Relaxed structures: Ba4Ta2O9

Hydrostatic pressure was applied to Ba4Ta2O9. The atoms and the lattice relaxed at each pressure.

Ba4Ta2O9 (P63/m), relaxed in r2SCAN (VASP):
{"group": "P6_3/m", "cell": {"a": 6.099, "c": 16.529}, "sites": [["Ba", "2a", 0, 0, 0.25], ["Ba", "2b", 0, 0, 0], ["Ba", "4f", "1/3", "2/3", 0.1335], ["O", "6h", 0.0457, 0.5725, 0.75], ["O", "12i", 0.108, 0.3557, 0.6082], ["Ta", "4f", "1/3", "2/3", 0.6595]]}

Ba4Ta2O9 (P63/m), relaxed in optPBE-vdW (VASP):
{"group": "P6_3/m", "cell": {"a": 6.157, "c": 16.503}, "sites": [["Ba", "2a", 0, 0, 0.25], ["Ba", "2b", 0, 0, 0], ["Ba", "4f", "1/3", "2/3", 0.1323], ["O", "6h", 0.0459, 0.5772, 0.75], ["O", "12i", 0.1046, 0.3573, 0.6068], ["Ta", "4f", "1/3", "2/3", 0.6587]]}

Ba4Ta2O9 (P63/m), at 4 GPa, relaxed in r2SCAN (VASP):
{"group": "P6_3/m", "cell": {"a": 6.035, "c": 16.154}, "sites": [["Ba", "2a", 0, 0, 0.25], ["Ba", "2b", 0, 0, 0], ["Ba", "4f", "1/3", "2/3", 0.1295], ["O", "6h", 0.0425, 0.5701, 0.75], ["O", "12i", 0.1066, 0.3539, 0.6064], ["Ta", "4f", "1/3", "2/3", 0.6586]]}

Ba4Ta2O9 (P63/m), at 4 GPa, relaxed in PBEsol (VASP):
{"group": "P6_3/m", "cell": {"a": 5.984, "c": 16.097}, "sites": [["Ba", "2a", 0, 0, 0.25], ["Ba", "2b", 0, 0, 0], ["Ba", "4f", "1/3", "2/3", 0.1312], ["O", "6h", 0.0407, 0.5712, 0.75], ["O", "12i", 0.1024, 0.3512, 0.6067], ["Ta", "4f", "1/3", "2/3", 0.6587]]}

Ba4Ta2O9 (P63/m), at 4 GPa, relaxed in optPBE-vdW (VASP):
{"group": "P6_3/m", "cell": {"a": 6.092, "c": 16.093}, "sites": [["Ba", "2a", 0, 0, 0.25], ["Ba", "2b", 0, 0, 0], ["Ba", "4f", "1/3", "2/3", 0.1281], ["O", "6h", 0.0426, 0.5751, 0.75], ["O", "12i", 0.103, 0.3556, 0.6048], ["Ta", "4f", "1/3", "2/3", 0.6578]]}

Ba4Ta2O9 (P63/m), at 8 GPa, relaxed in r2SCAN (VASP):
{"group": "P6_3/m", "cell": {"a": 5.985, "c": 15.838}, "sites": [["Ba", "2a", 0, 0, 0.25], ["Ba", "2b", 0, 0, 0], ["Ba", "4f", "1/3", "2/3", 0.1259], ["O", "6h", 0.0398, 0.5686, 0.75], ["O", "12i", 0.1051, 0.3529, 0.6049], ["Ta", "4f", "1/3", "2/3", 0.6579]]}

Ba4Ta2O9 (P63/m), at 8 GPa, relaxed in PBEsol (VASP):
{"group": "P6_3/m", "cell": {"a": 5.931, "c": 15.801}, "sites": [["Ba", "2a", 0, 0, 0.25], ["Ba", "2b", 0, 0, 0], ["Ba", "4f", "1/3", "2/3", 0.1279], ["O", "6h", 0.0376, 0.5689, 0.75], ["O", "12i", 0.1013, 0.3497, 0.6055], ["Ta", "4f", "1/3", "2/3", 0.6582]]}

Ba4Ta2O9 (P63/m), at 8 GPa, relaxed in optPBE-vdW (VASP):
{"group": "P6_3/m", "cell": {"a": 6.046, "c": 15.719}, "sites": [["Ba", "2a", 0, 0, 0.25], ["Ba", "2b", 0, 0, 0], ["Ba", "4f", "1/3", "2/3", 0.124], ["O", "6h", 0.0402, 0.5744, 0.75], ["O", "12i", 0.1011, 0.3555, 0.6029], ["Ta", "4f", "1/3", "2/3", 0.6569]]}

Ba4Ta2O9 (P63/m), at 12 GPa, relaxed in r2SCAN (VASP):
{"group": "P6_3/m", "cell": {"a": 5.945, "c": 15.553}, "sites": [["Ba", "2a", 0, 0, 0.25], ["Ba", "2b", 0, 0, 0], ["Ba", "4f", "1/3", "2/3", 0.1227], ["O", "6h", 0.0375, 0.5678, 0.75], ["O", "12i", 0.1034, 0.3526, 0.6035], ["Ta", "4f", "1/3", "2/3", 0.6573]]}

Ba4Ta2O9 (P63/m), at 12 GPa, relaxed in PBEsol (VASP):
{"group": "P6_3/m", "cell": {"a": 5.889, "c": 15.532}, "sites": [["Ba", "2a", 0, 0, 0.25], ["Ba", "2b", 0, 0, 0], ["Ba", "4f", "1/3", "2/3", 0.1248], ["O", "6h", 0.035, 0.5675, 0.75], ["O", "12i", 0.0999, 0.349, 0.6043], ["Ta", "4f", "1/3", "2/3", 0.6576]]}

Ba4Ta2O9 (P63/m), at 12 GPa, relaxed in optPBE-vdW (VASP):
{"group": "P6_3/m", "cell": {"a": 6.015, "c": 15.363}, "sites": [["Ba", "2a", 0, 0, 0.25], ["Ba", "2b", 0, 0, 0], ["Ba", "4f", "1/3", "2/3", 0.1201], ["O", "6h", 0.0384, 0.5751, 0.75], ["O", "12i", 0.0987, 0.3565, 0.6008], ["Ta", "4f", "1/3", "2/3", 0.6559]]}
